Relaxed structures: La2LuAlO6

A uniaxial stress strained La2LuAlO6 along [001]. Positive strain is tensile. Indices refer to the conventional cell of the ordered crystal (C2/m). The atoms and the rest of the lattice relaxed, so that the only stress is the imposed one.

La2LuAlO6 (C2/m), unstable to distortion according to a learned potential, relaxed in LDA (VASP):
{"group": "C2/m", "cell": {"a": 9.586, "b": 5.537, "c": 5.62, "beta": 124.58}, "sites": [["Al", "2c", 0, 0, 0.5], ["La", "4i", 0.2465, 0.5, 0.7338], ["Lu", "2b", 0, 0.5, 0], ["O", "4i", 0.2336, 0, 0.8295], ["O", "8j", 0.0539, 0.2381, 0.3227]]}

La2LuAlO6 (C2/m), unstable to distortion according to a learned potential, relaxed in PBE+D3 (CP2K):
{"group": "C2/m", "cell": {"a": 9.745, "b": 5.625, "c": 5.69, "beta": 124.42}, "sites": [["Al", "2c", 0, 0, 0.5], ["La", "4i", 0.2467, 0.5, 0.7331], ["Lu", "2b", 0, 0.5, 0], ["O", "4i", 0.2342, 0, 0.8299], ["O", "8j", 0.0535, 0.2379, 0.322]]}

La2LuAlO6 (C2/m), -1.6% uniaxial strain along [001], relaxed in r2SCAN (VASP):
{"group": "C2/m", "cell": {"a": 9.702, "b": 5.647, "c": 5.583, "beta": 123.9}, "sites": [["Al", "2c", 0, 0, 0.5], ["La", "4i", 0.2483, 0.5, 0.734], ["Lu", "2b", 0, 0.5, 0], ["O", "4i", 0.2338, 0, 0.8278], ["O", "8j", 0.0528, 0.2359, 0.3213]]}

La2LuAlO6 (C2/m), -1.6% uniaxial strain along [001], relaxed in LDA (VASP):
{"group": "C2/m", "cell": {"a": 9.569, "b": 5.57, "c": 5.53, "beta": 123.98}, "sites": [["Al", "2c", 0, 0, 0.5], ["La", "4i", 0.2478, 0.5, 0.7335], ["Lu", "2b", 0, 0.5, 0], ["O", "4i", 0.234, 0, 0.8281], ["O", "8j", 0.0536, 0.237, 0.3217]]}

La2LuAlO6 (C2/m), -1.6% uniaxial strain along [001], relaxed in PBE+D3 (CP2K):
{"group": "C2/m", "cell": {"a": 9.729, "b": 5.654, "c": 5.599, "beta": 123.8}, "sites": [["Al", "2c", 0, 0, 0.5], ["La", "4i", 0.2479, 0.5, 0.7328], ["Lu", "2b", 0, 0.5, 0], ["O", "4i", 0.2347, 0, 0.8288], ["O", "8j", 0.0532, 0.2368, 0.3211]]}

La2LuAlO6 (C2/m), -0.8% uniaxial strain along [001], relaxed in r2SCAN (VASP):
{"group": "C2/m", "cell": {"a": 9.709, "b": 5.631, "c": 5.628, "beta": 124.2}, "sites": [["Al", "2c", 0, 0, 0.5], ["La", "4i", 0.2475, 0.5, 0.734], ["Lu", "2b", 0, 0.5, 0], ["O", "4i", 0.2336, 0, 0.8284], ["O", "8j", 0.0529, 0.2366, 0.3218]]}

La2LuAlO6 (C2/m), -0.8% uniaxial strain along [001], relaxed in LDA (VASP):
{"group": "C2/m", "cell": {"a": 9.577, "b": 5.553, "c": 5.575, "beta": 124.28}, "sites": [["Al", "2c", 0, 0, 0.5], ["La", "4i", 0.2472, 0.5, 0.7337], ["Lu", "2b", 0, 0.5, 0], ["O", "4i", 0.2338, 0, 0.8288], ["O", "8j", 0.0537, 0.2376, 0.3222]]}

La2LuAlO6 (C2/m), -0.8% uniaxial strain along [001], relaxed in PBE+D3 (CP2K):
{"group": "C2/m", "cell": {"a": 9.736, "b": 5.639, "c": 5.644, "beta": 124.11}, "sites": [["Al", "2c", 0, 0, 0.5], ["La", "4i", 0.2473, 0.5, 0.733], ["Lu", "2b", 0, 0.5, 0], ["O", "4i", 0.2345, 0, 0.8294], ["O", "8j", 0.0533, 0.2374, 0.3216]]}

La2LuAlO6 (C2/m), +0.8% uniaxial strain along [001], relaxed in r2SCAN (VASP):
{"group": "C2/m", "cell": {"a": 9.727, "b": 5.602, "c": 5.719, "beta": 124.79}, "sites": [["Al", "2c", 0, 0, 0.5], ["La", "4i", 0.2461, 0.5, 0.734], ["Lu", "2b", 0, 0.5, 0], ["O", "4i", 0.2332, 0, 0.8292], ["O", "8j", 0.0531, 0.2378, 0.3228]]}

La2LuAlO6 (C2/m), +0.8% uniaxial strain along [001], relaxed in LDA (VASP):
{"group": "C2/m", "cell": {"a": 9.596, "b": 5.522, "c": 5.665, "beta": 124.88}, "sites": [["Al", "2c", 0, 0, 0.5], ["La", "4i", 0.2459, 0.5, 0.7339], ["Lu", "2b", 0, 0.5, 0], ["O", "4i", 0.2334, 0, 0.83], ["O", "8j", 0.054, 0.2387, 0.3231]]}

La2LuAlO6 (C2/m), +0.8% uniaxial strain along [001], relaxed in PBE+D3 (CP2K):
{"group": "C2/m", "cell": {"a": 9.754, "b": 5.612, "c": 5.735, "beta": 124.72}, "sites": [["Al", "2c", 0, 0, 0.5], ["La", "4i", 0.2461, 0.5, 0.7332], ["Lu", "2b", 0, 0.5, 0], ["O", "4i", 0.234, 0, 0.8303], ["O", "8j", 0.0536, 0.2385, 0.3225]]}

La2LuAlO6 (C2/m), +1.6% uniaxial strain along [001], relaxed in r2SCAN (VASP):
{"group": "C2/m", "cell": {"a": 9.739, "b": 5.588, "c": 5.764, "beta": 125.09}, "sites": [["Al", "2c", 0, 0, 0.5], ["La", "4i", 0.2454, 0.5, 0.7339], ["Lu", "2b", 0, 0.5, 0], ["O", "4i", 0.233, 0, 0.8294], ["O", "8j", 0.0532, 0.2384, 0.3232]]}

La2LuAlO6 (C2/m), +1.6% uniaxial strain along [001], relaxed in LDA (VASP):
{"group": "C2/m", "cell": {"a": 9.607, "b": 5.507, "c": 5.71, "beta": 125.17}, "sites": [["Al", "2c", 0, 0, 0.5], ["La", "4i", 0.2452, 0.5, 0.7339], ["Lu", "2b", 0, 0.5, 0], ["O", "4i", 0.2332, 0, 0.8305], ["O", "8j", 0.0541, 0.2392, 0.3236]]}

La2LuAlO6 (C2/m), +1.6% uniaxial strain along [001], relaxed in PBE+D3 (CP2K):
{"group": "C2/m", "cell": {"a": 9.765, "b": 5.598, "c": 5.781, "beta": 125.01}, "sites": [["Al", "2c", 0, 0, 0.5], ["La", "4i", 0.2454, 0.5, 0.7331], ["Lu", "2b", 0, 0.5, 0], ["O", "4i", 0.2338, 0, 0.8306], ["O", "8j", 0.0537, 0.2391, 0.3229]]}

La2LuAlO6 (C2/m), +1.6% uniaxial strain along [001], other dimensions held, relaxed in r2SCAN (VASP):
{"group": "C2/m", "cell": {"a": 9.768, "b": 5.616, "c": 5.764, "beta": 124.92}, "sites": [["Al", "2c", 0, 0, 0.5], ["La", "4i", 0.2455, 0.5, 0.7332], ["Lu", "2b", 0, 0.5, 0], ["O", "4i", 0.2332, 0, 0.83], ["O", "8j", 0.0536, 0.2382, 0.3235]]}

La2LuAlO6 (C2/m), +1.6% uniaxial strain along [001], other dimensions held, relaxed in LDA (VASP):
{"group": "C2/m", "cell": {"a": 9.636, "b": 5.537, "c": 5.71, "beta": 125.01}, "sites": [["Al", "2c", 0, 0, 0.5], ["La", "4i", 0.2454, 0.5, 0.7331], ["Lu", "2b", 0, 0.5, 0], ["O", "4i", 0.2334, 0, 0.831], ["O", "8j", 0.0545, 0.2391, 0.3238]]}

La2LuAlO6 (C2/m), +1.6% uniaxial strain along [001], other dimensions held, relaxed in PBE+D3 (CP2K):
{"group": "C2/m", "cell": {"a": 9.794, "b": 5.625, "c": 5.781, "beta": 124.84}, "sites": [["Al", "2c", 0, 0, 0.5], ["La", "4i", 0.2456, 0.5, 0.7324], ["Lu", "2b", 0, 0.5, 0], ["O", "4i", 0.234, 0, 0.8313], ["O", "8j", 0.0541, 0.2389, 0.3232]]}
